Relaxed structures: GaAl3P3Sb

In GaAl3P3Sb, every Ga atom was replaced by B or In. Each began in the structure of GaAl3P3Sb, and the atoms and the lattice relaxed within its symmetry.

GaAl3P3Sb (Amm2), relaxed in r2SCAN (our DFT code):
{"group": "Amm2", "cell": {"a": 3.989, "b": 7.991, "c": 11.28}, "sites": [["Al", "2b", 0.5, 0, 0.0008], ["Al", "4d", 0, 0.234, 0.2568], ["Ga", "2b", 0.5, 0, 0.486], ["P", "2a", 0, 0, 0.1245], ["P", "4e", 0.5, 0.2497, 0.8745], ["Sb", "2a", 0, 0, 0.6262]]}

GaAl3P3Sb (Amm2), relaxed in SOGGA (VASP):
{"group": "Amm2", "cell": {"a": 3.973, "b": 7.954, "c": 11.221}, "sites": [["Al", "2b", 0.5, 0, 0.0006], ["Al", "4d", 0, 0.2331, 0.2572], ["Ga", "2b", 0.5, 0, 0.4856], ["P", "2a", 0, 0, 0.1238], ["P", "4e", 0.5, 0.2497, 0.8747], ["Sb", "2a", 0, 0, 0.6262]]}

GaAl3P3Sb (Amm2), relaxed in vdW-DF-cx (VASP):
{"group": "Amm2", "cell": {"a": 3.99, "b": 7.995, "c": 11.279}, "sites": [["Al", "2b", 0.5, 0, 0.0008], ["Al", "4d", 0, 0.2335, 0.257], ["Ga", "2b", 0.5, 0, 0.4857], ["P", "2a", 0, 0, 0.1242], ["P", "4e", 0.5, 0.2494, 0.8745], ["Sb", "2a", 0, 0, 0.6262]]}

BAl3P3Sb (Amm2), relaxed in SOGGA (VASP):
{"group": "Amm2", "cell": {"a": 3.81, "b": 7.613, "c": 10.898}, "sites": [["Al", "2b", 0.5, 0, 0.9949], ["Al", "4d", 0, 0.2296, 0.2581], ["B", "2b", 0.5, 0, 0.4884], ["P", "2a", 0, 0, 0.1184], ["P", "4e", 0.5, 0.2202, 0.3864], ["Sb", "2a", 0, 0, 0.6094]]}

BAl3P3Sb (Amm2), relaxed in vdW-DF-cx (VASP):
{"group": "Amm2", "cell": {"a": 3.832, "b": 7.653, "c": 10.956}, "sites": [["Al", "2b", 0.5, 0, 0.9962], ["Al", "4d", 0, 0.2305, 0.2579], ["B", "2b", 0.5, 0, 0.4875], ["P", "2a", 0, 0, 0.1195], ["P", "4e", 0.5, 0.2218, 0.3858], ["Sb", "2a", 0, 0, 0.6094]]}

InAl3P3Sb (Amm2), relaxed in PBEsol (our DFT code):
{"group": "Amm2", "cell": {"a": 4.029, "b": 8.16, "c": 11.451}, "sites": [["Al", "2b", 0.5, 0, 0.0011], ["Al", "4d", 0, 0.2339, 0.2569], ["In", "2b", 0.5, 0, 0.4828], ["P", "2a", 0, 0, 0.1259], ["P", "4e", 0.5, 0.2371, 0.8696], ["Sb", "2a", 0, 0, 0.637]]}

InAl3P3Sb (Amm2), relaxed in SOGGA (VASP):
{"group": "Amm2", "cell": {"a": 4.019, "b": 8.142, "c": 11.415}, "sites": [["Al", "2b", 0.5, 0, 0.0014], ["Al", "4d", 0, 0.2333, 0.2572], ["In", "2b", 0.5, 0, 0.4822], ["P", "2a", 0, 0, 0.1259], ["P", "4e", 0.5, 0.2366, 0.8696], ["Sb", "2a", 0, 0, 0.6369]]}

InAl3P3Sb (Amm2), relaxed in vdW-DF-cx (VASP):
{"group": "Amm2", "cell": {"a": 4.037, "b": 8.186, "c": 11.483}, "sites": [["Al", "2b", 0.5, 0, 0.0015], ["Al", "4d", 0, 0.234, 0.257], ["In", "2b", 0.5, 0, 0.4824], ["P", "2a", 0, 0, 0.1262], ["P", "4e", 0.5, 0.2365, 0.8696], ["Sb", "2a", 0, 0, 0.6366]]}

InAl3P3Sb (Amm2), relaxed in HSE06 (VASP):
{"group": "Amm2", "cell": {"a": 4.039, "b": 8.172, "c": 11.478}, "sites": [["Al", "2b", 0.5, 0, 0.0015], ["Al", "4d", 0, 0.2353, 0.2567], ["In", "2b", 0.5, 0, 0.4832], ["P", "2a", 0, 0, 0.1266], ["P", "4e", 0.5, 0.2374, 0.8697], ["Sb", "2a", 0, 0, 0.6359]]}

InAl3P3Sb (Amm2), held on the lattice of GaAl3P3Sb, relaxed in r2SCAN (our DFT code):
{"group": "Amm2", "cell": {"a": 3.989, "b": 7.991, "c": 11.28}, "sites": [["Al", "2b", 0.5, 0, 0.0026], ["Al", "4d", 0, 0.2344, 0.2574], ["In", "2b", 0.5, 0, 0.4823], ["P", "2a", 0, 0, 0.1262], ["P", "4e", 0.5, 0.235, 0.8691], ["Sb", "2a", 0, 0, 0.636]]}

InAl3P3Sb (Amm2), held on the lattice of GaAl3P3Sb, relaxed in PBEsol (our DFT code):
{"group": "Amm2", "cell": {"a": 3.982, "b": 7.972, "c": 11.249}, "sites": [["Al", "2b", 0.5, 0, 0.0024], ["Al", "4d", 0, 0.2328, 0.2578], ["In", "2b", 0.5, 0, 0.482], ["P", "2a", 0, 0, 0.1254], ["P", "4e", 0.5, 0.2347, 0.8689], ["Sb", "2a", 0, 0, 0.6368]]}

InAl3P3Sb (Amm2), held on the lattice of GaAl3P3Sb, relaxed in SOGGA (VASP):
{"group": "Amm2", "cell": {"a": 3.973, "b": 7.954, "c": 11.221}, "sites": [["Al", "2b", 0.5, 0, 0.0029], ["Al", "4d", 0, 0.2324, 0.2581], ["In", "2b", 0.5, 0, 0.4811], ["P", "2a", 0, 0, 0.1255], ["P", "4e", 0.5, 0.2339, 0.8689], ["Sb", "2a", 0, 0, 0.6364]]}

InAl3P3Sb (Amm2), held on the lattice of GaAl3P3Sb, relaxed in vdW-DF-cx (VASP):
{"group": "Amm2", "cell": {"a": 3.99, "b": 7.995, "c": 11.28}, "sites": [["Al", "2b", 0.5, 0, 0.0029], ["Al", "4d", 0, 0.2331, 0.2579], ["In", "2b", 0.5, 0, 0.4813], ["P", "2a", 0, 0, 0.1259], ["P", "4e", 0.5, 0.234, 0.8689], ["Sb", "2a", 0, 0, 0.6361]]}

InAl3P3Sb (Amm2), held on the lattice of GaAl3P3Sb, relaxed in HSE06 (VASP):
{"group": "Amm2", "cell": {"a": 3.983, "b": 7.982, "c": 11.275}, "sites": [["Al", "2b", 0.5, 0, 0.0027], ["Al", "4d", 0, 0.2344, 0.2574], ["In", "2b", 0.5, 0, 0.4821], ["P", "2a", 0, 0, 0.1263], ["P", "4e", 0.5, 0.235, 0.8692], ["Sb", "2a", 0, 0, 0.6357]]}
